Orthorhombic NaCr2O4 from first principles

NaCr2O4 was derived from LiMo2O4 (C2/c) by replacing Li by Na, then replacing Mo by Cr.

Method
Structure relaxed by PBEsol in the program VASP. Also run on that structure: MS2 (VASP).

Computing times, on virtual CPUs of a shared server
Method | k-points | One run
PBEsol (VASP) | 7×7×7 | 4.4 min on 8 CPUs
MS2 (VASP) | 7×7×7 | 16 min on 6 CPUs
One run is the wall time to compute the 14-atom cell from scratch, at fixed geometry with those k-points, plus any analysis of its bands, orbitals and charges, which differs between methods.

The cell's proportions changed by 26% as it relaxed. To within 0.02 Å, the relaxed crystal has the higher symmetry I41/amd. In a test of crystals so near a higher symmetry, about one in twenty had stopped over 1 meV per atom short of its minimum. The density of states is a broadened average over interpolated bands, and can be 20% or more from the value at the Fermi level itself. The orbitals' densities at the program's own Fermi level add up to more than the PBEsol density of states. Two such values in three are over 10% too low, and some by half. PBEsol often misses the gap of magnetic compounds like this one. Bulk NaCr2O4 was computed with one antiparallel order, which can lower its symmetry. At its relaxed geometry under PBEsol, the parallel order ends about 45 meV per magnetic atom lower, so the moment, gap and stability given are not the ground state's. A review of the runs doubts the density of states, as the average over energy may be far from the value at the Fermi level itself, and can even change the other way.

Structure
Orthorhombic, Imma (No. 74), with a = 6.019 Å, b = 6.020 Å, c = 8.292 Å
Na 4e (0, 1/4, 0.125)
O 8h (0, 0.045, 0.735), 8i (0.205, 1/4, 0.515)
Cr 4d (1/4, 1/4, 3/4), 4b (0, 0, 1/2)

Properties
Formation energy (eV/atom): PBEsol gives −1.926
Volume per atom (Å³): PBEsol gives 10.73
Density of states within 0.4 eV of E_F (states/eV per atom): PBEsol gives 0.58, MS2 gives 0.52

It has no band gap in PBEsol, and the states at the Fermi level are mainly Cr d. The machine-learned potential SevenNet-l3i5 has no result, as it relaxes the parent to another structure.